Triclinic Au3Ag2In2 from first principles

The starting structure is a calculated one from the Alexandria database (agm005556110).

VASP relaxed the cell in r2SCAN, with PBE PAW potentials (Ag, In_d, Au), a 450 eV cutoff, Gaussian smearing of 0.1 eV. A copy was also relaxed with PBEsol (VASP) and the machine-learned potential PET-MAD-S 1.6.

Computing times, on virtual CPUs of a shared Intel Xeon server
Method | k-points | One run
r2SCAN (VASP) | 10×9×6 | not given
r2SCAN (GPAW) | 10×9×6 | 8.9 min on 8 CPUs
PBEsol (VASP) | 10×9×6 | not given
MS-B86bl (VASP) | 10×9×6 | not given
PET-MAD-S 1.6 | n/a | under 1 s on 1 CPU
One run is the wall time to compute the 7-atom cell from scratch, at fixed geometry with those k-points, plus any analysis of its bands, orbitals and charges, which differs between methods.

To within 0.02 Å, the relaxed crystal has the higher symmetry C2/m. In a test of crystals so near a higher symmetry, about one in twenty had stopped over 1 meV per atom short of its minimum. In a related crystal, the density of states at E_F still moved on a denser k-mesh. The density of states is a broadened average over interpolated bands, and can be 20% or more from the value at the Fermi level itself.

Property | r2SCAN | PBEsol | PET-MAD-S 1.6
Formation energy (eV/atom) | −0.118 | −0.117 | −0.104
Volume per atom (Å³) | 18.69 | 18.07 | 18.78
Bulk modulus (GPa) | n/a | 116 | 81
Density of states at E_F (states/eV per atom) | 0.31 | 0.32 | n/a
Shear modulus (GPa) | n/a | 18 | 10
Debye temperature from elasticity (K) | n/a | 148 | 110
Highest phonon at Γ (cm⁻¹) | n/a | 143 | 132

It has no band gap in r2SCAN.

At 0 K, PBEsol finds no imaginary vibration at the zone centre.

The crystal is triclinic (P-1). Its primitive cell in POSCAR format:
Au3Ag2In2
1.0
4.2154 0.0036 -0.0217
2.0932 4.6467 -0.0333
0.0364 0.9903 6.6759
Ag In Au
2 2 3
Direct
0.1425 0.7158 0.4293
0.8575 0.2842 0.5707
0.4253 0.1496 0.2691
0.5747 0.8504 0.7309
0 0 0
0.2824 0.4342 0.8442
0.7176 0.5658 0.1558